Relaxed structures: TaCo2

In TaCo2, every Ta atom was replaced by Ti, Nb or Mo. Each began in the structure of TaCo2, and the atoms and the lattice relaxed within its symmetry.

TaCo2 (I41/amd), relaxed in PBEsol (VASP):
{"group": "I4_1/amd", "origin": 2, "cell": {"a": 3.597, "c": 22.76}, "sites": [["Co", "8e", 0, 0.25, 0.1258], ["Co", "8e", 0, 0.25, 0.7939], ["Ta", "8e", 0, 0.25, 0.2991]]}

TiCo2 (I41/amd), spin-polarized, relaxed in PBEsol (VASP):
{"group": "I4_1/amd", "origin": 2, "cell": {"a": 3.517, "c": 22.223}, "sites": [["Co", "8e", 0, 0.25, 0.125], ["Co", "8e", 0, 0.25, 0.7937], ["Ti", "8e", 0, 0.25, 0.299]]}

NbCo2 (I41/amd), relaxed in PBEsol (VASP):
{"group": "I4_1/amd", "origin": 2, "cell": {"a": 3.594, "c": 22.722}, "sites": [["Co", "8e", 0, 0.25, 0.1238], ["Co", "8e", 0, 0.25, 0.2942], ["Nb", "8e", 0, 0.25, 0.799]]}

MoCo2 (I41/amd), held on the lattice of TaCo2, spin-polarized, relaxed in PBEsol (VASP):
{"group": "I4_1/amd", "origin": 2, "cell": {"a": 3.597, "c": 22.759}, "sites": [["Co", "8e", 0, 0.25, 0.1252], ["Co", "8e", 0, 0.25, 0.2946], ["Mo", "8e", 0, 0.25, 0.7952]]}
